Relaxed structures: Ca2Cu3AlGe4

One point defect at a time was put into Ca2Cu3AlGe4: Ca vacancy; O interstitial. The perfect cell has 30 atoms. Its lattice was held, and the atoms relaxed.

A neutral Ca vacancy in Ca2Cu3AlGe4 (P-4m2), 30-atom cell, relaxed in r2SCAN:
29
Lattice="4.0509 4.0509 0 -4.0509 8.1019 0 0 0 10.7656" pbc="T T T"
Al 1.989 2.038 0.036
Al -2.025 6.076 0.012
Al 2.062 6.064 0.036
Cu 0 8.102 0.017
Ge -1.969 4.034 1.55
Ge -2.082 8.119 1.55
Ge 2.025 4.051 1.563
Ca 0.03 6.072 2.743
Ca -0.03 10.132 2.743
Cu -2.009 4.051 3.935
Cu 2.025 4.051 3.935
Cu -2.041 8.102 3.935
Ge 2.013 2.027 5.357
Ge 0.008 4.046 5.363
Ge 4.043 4.056 5.363
Ge -2.025 6.076 5.387
Ge 2.038 6.075 5.357
Ge 0 8.102 5.376
Cu 0 2.025 6.824
Cu 0.012 6.077 6.833
Cu -0.012 10.126 6.833
Ca -2.019 4.057 8.017
Ca 2.025 4.051 8.013
Ca -2.032 8.096 8.017
Ge 0 2.025 9.223
Ge 0.016 6.092 9.233
Ge -0.016 10.112 9.233
Cu 4.037 4.037 10.743
Cu 0.014 4.065 10.743

A neutral Ca vacancy in Ca2Cu3AlGe4 (P-4m2), 30-atom cell, relaxed in PBEsol:
29
Lattice="4.0211 4.0211 0 -4.0211 8.0422 0 0 0 10.7292" pbc="T T T"
Al 1.98 2.025 0.029
Al -2.011 6.032 0.015
Al 2.041 6.017 0.029
Cu 0 8.042 0.024
Ge -1.943 3.998 1.555
Ge 2.011 4.021 1.572
Ge -2.078 8.066 1.555
Ca 0.026 6.034 2.727
Ca -0.026 10.05 2.727
Cu -1.997 4.026 3.918
Cu 2.011 4.021 3.922
Cu -2.025 8.038 3.918
Ge 2 2.01 5.338
Ge 0.007 4.019 5.346
Ge 4.014 4.023 5.346
Ge 2.021 6.032 5.338
Ge -2.011 6.032 5.371
Ge 0 8.042 5.357
Cu 0 2.011 6.804
Cu 0.012 6.034 6.815
Cu -0.012 10.05 6.815
Ca -2.003 4.028 7.995
Ca 2.011 4.021 7.992
Ca -2.018 8.035 7.995
Ge 0 2.011 9.18
Ge 0.014 6.051 9.191
Ge -0.014 10.033 9.191
Cu 0.018 4.038 10.702
Cu 4.003 4.004 10.702

A neutral O interstitial in Ca2Cu3AlGe4 (P-4m2), 30-atom cell, relaxed in r2SCAN:
31
Lattice="4.0509 4.0509 0 -4.0509 8.1019 0 0 0 10.7656" pbc="T T T"
Cu -0.186 4.119 0.009
Al -1.894 6.098 0.018
Cu -0.01 8.119 -0.001
Cu 3.868 3.999 0.056
Al 1.961 6.082 0.118
Al -1.743 10.097 0.065
Ge 1.852 3.99 1.53
Ge -2.117 8.12 1.521
Ge 1.948 8.137 1.577
Ca -0.101 1.98 2.742
Ca -0.07 6.102 2.776
Ca -0.037 10.147 2.81
Cu 1.907 3.984 3.907
Cu -2.073 8.136 3.933
Cu 1.969 8.132 3.934
Ge 3.965 4.037 5.336
Ge 1.9 6.054 5.275
Ge 1.953 2.021 5.429
Ge -0.076 4.051 5.386
Ge -2.041 6.106 5.376
Ge -0.045 8.126 5.389
Cu -0.227 1.984 6.733
Cu -0.002 6.094 6.822
Cu 0.03 10.169 6.83
Ca 1.925 3.872 8.021
Ca -2.048 4.12 7.963
Ca -1.98 8.203 8.034
Ge -0.346 1.975 9.114
Ge 0.087 6.075 9.199
Ge 0.251 10.202 9.234
O 1.507 1.961 9.264

A neutral O interstitial in Ca2Cu3AlGe4 (P-4m2), 30-atom cell, relaxed in PBEsol:
31
Lattice="4.0211 4.0211 0 -4.0211 8.0422 0 0 0 10.7292" pbc="T T T"
Cu -0.183 4.052 0.002
Al -1.872 6.05 0.023
Cu -0.009 8.065 0
Cu 3.846 3.991 0.062
Al 1.938 6.041 0.128
Al -1.757 10.03 0.072
Ge 1.826 3.963 1.539
Ge -2.108 8.059 1.527
Ge 1.929 8.084 1.584
Ca -0.109 1.964 2.725
Ca -0.071 6.06 2.766
Ca -0.043 10.074 2.787
Cu 1.885 3.948 3.895
Cu -2.059 8.08 3.915
Cu 1.953 8.076 3.919
Ge 3.934 4.005 5.315
Ge 1.888 6.01 5.253
Ge 1.936 2.003 5.417
Ge -0.083 4.015 5.375
Ge -2.027 6.063 5.356
Ge -0.043 8.072 5.37
Cu -0.227 1.964 6.724
Cu -0.001 6.049 6.799
Cu 0.032 10.096 6.816
Ca -2.031 4.085 7.95
Ca 1.915 3.86 7.982
Ca -1.958 8.128 7.997
Ge -0.328 1.955 9.096
O 1.546 1.95 9.185
Ge 0.091 6.026 9.158
Ge 0.244 10.132 9.199
